Computed properties of Cd5Hg5S2Se8 (Cm)

This crystal was modelled from Cd5Zn5S2Se8 (Cm; itself made from Zn5SSe4 by substitution) by replacing Zn by Hg.

Structure relaxed by PBE in the program VASP. Relaxed separately: the machine-learned potential PET-MAD-S 1.6.

Computing times, on virtual CPUs of a shared server
Method | k-points | One run
PBE (VASP) | 5×3×5 | 4.6 min on 8 CPUs
PET-MAD-S 1.6 | n/a | under 1 s on 1 CPU
One run is the wall time to compute the 20-atom cell from scratch, at fixed geometry with those k-points, plus any analysis of its bands, orbitals and charges, which differs between methods.

The formation energy's elemental references include the S8 molecule.

The crystal is monoclinic (Cm). Its primitive cell in extended XYZ format, in Å:
20
Lattice="0 4.3794 0 -0.5407 0 7.5454 17.8902 -2.1897 -0.0122" pbc="T T T"
S 2.677 0 0.161
S 2.447 2.19 3.972
Hg 3.372 2.19 1.485
Hg 6.898 0 3.028
Hg 14.199 2.19 2.257
Hg -0.149 2.19 3.785
Hg 13.936 0 6.035
Se 6.072 2.19 1.676
Se 9.601 0 3.204
Se 13.338 0 0.934
Se 16.894 2.19 2.434
Se 5.778 0 5.482
Se 9.3 2.19 6.97
Se 13.081 2.19 4.71
Se 16.629 0 6.236
Cd 0.112 0 0.006
Cd 10.657 0 0.741
Cd 3.09 0 5.264
Cd 6.622 2.19 6.772
Cd 10.401 2.19 4.527

At 0 K, PET-MAD-S 1.6 finds no imaginary vibration in a supercell of 40 atoms.

Property | Method and value
Formation energy (eV/atom) | PBE gives −0.397, PET-MAD-S 1.6 gives −0.508
Volume per atom (Å³) | PBE gives 29.56, PET-MAD-S 1.6 gives 28.59
Bulk modulus (GPa) | PET-MAD-S 1.6 gives 49

It has no band gap in PBE.